Relaxed structures: HfZrTi2Si8

The amount of Ta in HfZrTi2Si8 was varied, by putting it in place of one Ti atom in cells of 48 and 24 atoms. In each cell the atoms and the lattice relaxed.

HfZrTi2Si8 (Cm), relaxed in r2SCAN+D3(BJ)-ATM:
{"group": "Cm", "cell": {"a": 7.17, "b": 7.191, "c": 7.271, "beta": 104.27}, "sites": [["Hf", "2a", 0.4468, 0, 0.7872], ["Si", "2a", 0.1212, 0.5, 0.4869], ["Si", "2a", 0.1223, 0, 0.4868], ["Si", "2a", 0.2814, 0.5, 0.1274], ["Si", "2a", 0.2823, 0, 0.1272], ["Si", "4b", 0.2266, 0.25, 0.9064], ["Si", "4b", 0.3715, 0.2494, 0.4863], ["Ti", "4b", 0.0515, 0.25, 0.2058], ["Zr", "2a", 0.4468, 0.5, 0.7874]]}

Ta substituting for Ti in HfZrTi2Si8 (Cm), 12.5% Ta, relaxed in r2SCAN:
48
Lattice="-0.0002 5.3938 7.0988 -7.2232 7.1922 -0.0002 -7.2231 -7.1921 0.0005" pbc="T T T"
Si -7.216 -5.41 0.879
Si -10.842 -1.777 0.874
Si -7.216 -1.781 0.876
Si -3.613 -1.798 0.905
Si -10.836 1.796 0.905
Si -7.222 1.801 0.904
Si -3.619 1.778 0.88
Si -7.222 5.389 0.906
Ta -9.028 -3.595 1.485
Ti -5.429 -3.596 1.466
Ti -12.64 -0.001 1.467
Ti -9.03 -0.006 1.467
Ti -5.416 -0.001 1.467
Ti -1.807 0.004 1.468
Ti -9.028 3.595 1.464
Ti -5.408 3.596 1.466
Si -7.212 -3.601 3.478
Si -9.033 -1.778 3.483
Si -5.416 -1.797 3.456
Si -10.837 -0.004 3.454
Si -7.221 0.004 3.453
Si -3.612 -0.005 3.455
Si -12.651 1.797 3.455
Si -9.025 1.801 3.453
Si -5.415 1.797 3.455
Si -1.802 1.78 3.482
Si -10.836 3.6 3.45
Si -7.222 3.591 3.451
Si -3.623 3.6 3.476
Si -9.033 5.39 3.456
Si -5.411 5.395 3.455
Si -7.222 7.196 3.453
Zr -7.22 -1.795 5.592
Zr -10.834 1.798 5.581
Hf -7.224 1.798 5.579
Zr -3.61 1.796 5.59
Hf -10.838 5.393 5.583
Zr -7.22 5.393 5.585
Hf -3.614 5.397 5.589
Hf -7.226 8.989 5.587
Si -9.029 -0.003 6.413
Si -5.411 0.003 6.435
Si -12.648 3.593 6.434
Si -9.028 3.602 6.408
Si -5.412 3.593 6.434
Si -1.806 3.597 6.446
Si -9.03 7.188 6.445
Si -5.423 7.196 6.435

Ta substituting for Ti in HfZrTi2Si8 (Cm), 12.5% Ta, relaxed in PBEsol:
48
Lattice="-0.0002 5.3804 6.9853 -7.2094 7.1744 -0.0002 -7.2092 -7.1742 0.0004" pbc="T T T"
Si -7.2 -5.4 0.887
Si -10.823 -1.77 0.881
Si -7.2 -1.773 0.883
Si -3.606 -1.795 0.913
Si -10.815 1.793 0.913
Si -7.208 1.796 0.912
Si -3.614 1.771 0.887
Si -7.208 5.376 0.913
Ta -9.011 -3.585 1.447
Ti -5.419 -3.587 1.431
Ti -12.616 -0.001 1.432
Ti -9.012 -0.005 1.433
Ti -5.406 -0.001 1.432
Ti -1.803 0.003 1.433
Ti -9.011 3.586 1.429
Ti -5.396 3.587 1.43
Si -7.197 -3.591 3.428
Si -9.015 -1.774 3.434
Si -5.406 -1.793 3.405
Si -10.817 -0.003 3.402
Si -7.207 0.003 3.401
Si -3.605 -0.004 3.402
Si -12.625 1.793 3.404
Si -9.008 1.796 3.403
Si -5.404 1.793 3.404
Si -1.799 1.775 3.433
Si -10.815 3.59 3.398
Si -7.208 3.584 3.399
Si -3.617 3.59 3.426
Si -9.015 5.378 3.405
Si -5.402 5.382 3.404
Si -7.209 7.177 3.401
Zr -7.206 -1.791 5.516
Zr -10.814 1.793 5.506
Hf -7.21 1.794 5.504
Zr -3.602 1.791 5.515
Hf -10.817 5.38 5.508
Zr -7.206 5.38 5.509
Hf -3.608 5.384 5.514
Hf -7.212 8.966 5.513
Si -9.012 -0.004 6.277
Si -5.4 0.003 6.3
Si -12.623 3.584 6.298
Si -9.011 3.594 6.271
Si -5.401 3.584 6.298
Si -1.802 3.588 6.312
Si -9.012 7.17 6.311
Si -5.413 7.177 6.299

Ta substituting for Ti in HfZrTi2Si8 (Cm), 12.5% Ta, relaxed in r2SCAN+D3(BJ)-ATM:
48
Lattice="-0.0002 5.3735 7.0559 -7.2018 7.1649 0 -7.2017 -7.1649 0.0003" pbc="T T T"
Si -7.193 -5.39 0.878
Si -10.811 -1.769 0.873
Si -7.194 -1.774 0.875
Si -3.602 -1.791 0.905
Si -10.804 1.79 0.905
Si -7.201 1.794 0.904
Si -3.609 1.77 0.879
Si -7.201 5.369 0.906
Ta -9.001 -3.581 1.471
Ti -5.414 -3.582 1.453
Ti -12.603 -0.001 1.454
Ti -9.003 -0.006 1.455
Ti -5.4 -0.001 1.454
Ti -1.801 0.004 1.455
Ti -9.001 3.582 1.452
Ti -5.391 3.583 1.453
Si -5.4 -1.79 3.434
Si -10.805 -0.004 3.432
Si -7.199 0.004 3.431
Si -3.602 -0.005 3.433
Si -12.613 1.79 3.434
Si -8.998 1.794 3.432
Si -5.399 1.791 3.434
Si -10.804 3.586 3.428
Si -7.201 3.578 3.429
Si -9.006 5.37 3.435
Si -5.395 5.375 3.434
Si -7.201 7.168 3.432
Si -7.19 -3.587 3.457
Si -9.006 -1.771 3.462
Si -1.797 1.773 3.462
Si -3.612 3.586 3.456
Hf -7.202 1.792 5.549
Zr -7.199 -1.789 5.561
Zr -10.802 1.791 5.551
Zr -3.599 1.789 5.56
Hf -10.806 5.373 5.553
Zr -7.199 5.373 5.554
Hf -3.604 5.377 5.559
Hf -7.204 8.954 5.557
Si -9.002 -0.004 6.37
Si -5.395 0.003 6.392
Si -12.61 3.579 6.391
Si -9.002 3.589 6.364
Si -5.395 3.58 6.391
Si -1.8 3.584 6.404
Si -9.003 7.161 6.403
Si -5.408 7.168 6.392

Ta substituting for Ti in HfZrTi2Si8 (Cm), 25% Ta, relaxed in r2SCAN:
24
Lattice="0 7.1961 0.0006 7.2271 0 -0.0003 -3.6132 -1.7996 -7.1062" pbc="T T T"
Si -0.009 -0.02 -6.224
Si 3.623 -0.015 -6.225
Si -0.009 3.617 -6.221
Si 3.623 3.612 -6.219
Ti -1.808 1.798 -5.635
Ta 1.808 1.797 -5.619
Ti -1.806 5.398 -5.632
Ti 1.806 5.398 -5.633
Si -1.81 -0.001 -3.645
Si 1.811 -0.015 -3.621
Si -0.012 1.803 -3.629
Si 3.626 1.794 -3.628
Si -1.803 3.6 -3.649
Si 1.803 3.614 -3.623
Si -0.003 5.392 -3.648
Si 3.618 5.4 -3.649
Zr 0.003 -0.002 -1.51
Hf 3.611 -0.002 -1.513
Hf -0.006 3.6 -1.52
Zr 3.62 3.599 -1.516
Si 1.807 1.805 -0.676
Si 5.42 1.792 -0.683
Si 1.806 5.39 -0.671
Si 5.421 5.404 -0.681

Ta substituting for Ti in HfZrTi2Si8 (Cm), 25% Ta, relaxed in PBEsol:
24
Lattice="0 7.1796 0.0004 7.2145 0 -0.0002 -3.607 -1.7953 -6.9929" pbc="T T T"
Si -0.012 -0.021 -6.104
Si 3.619 -0.018 -6.104
Si -0.011 3.611 -6.1
Si 3.619 3.608 -6.099
Ti -1.805 1.793 -5.558
Ti -1.802 5.386 -5.554
Ti 1.803 5.386 -5.554
Ta 1.805 1.793 -5.544
Si -1.807 -0.001 -3.582
Si 1.807 -0.016 -3.556
Si -0.014 1.798 -3.567
Si 3.622 1.791 -3.565
Si -1.801 3.592 -3.586
Si 1.8 3.606 -3.558
Si -0.004 5.381 -3.588
Si 3.612 5.387 -3.589
Zr 0.003 -0.002 -1.472
Hf 3.605 -0.002 -1.474
Hf -0.006 3.592 -1.48
Zr 3.614 3.592 -1.477
Si 1.804 1.801 -0.699
Si 5.411 1.786 -0.706
Si 1.803 5.378 -0.693
Si 5.411 5.393 -0.703

Ta substituting for Ti in HfZrTi2Si8 (Cm), 25% Ta, relaxed in r2SCAN+D3(BJ)-ATM:
24
Lattice="0 7.1714 0.0003 7.2075 0 -0.0003 -3.6035 -1.7931 -7.0594" pbc="T T T"
Si -0.01 -0.02 -6.178
Si 3.614 -0.015 -6.179
Si -0.01 3.606 -6.176
Si 3.614 3.601 -6.174
Ti -1.803 1.792 -5.603
Ta 1.803 1.792 -5.587
Ti -1.801 5.38 -5.6
Ti 1.801 5.38 -5.6
Si -1.806 -0.002 -3.621
Si 1.806 -0.016 -3.597
Si -0.013 1.797 -3.605
Si 3.617 1.788 -3.604
Si -1.798 3.587 -3.625
Si 1.798 3.602 -3.599
Si -0.003 5.374 -3.625
Si 3.608 5.382 -3.626
Zr 0.003 -0.002 -1.497
Hf 3.601 -0.002 -1.499
Hf -0.006 3.587 -1.505
Zr 3.61 3.587 -1.502
Si 1.802 1.799 -0.676
Si 5.406 1.785 -0.683
Si 1.801 5.372 -0.671
Si 5.406 5.386 -0.681
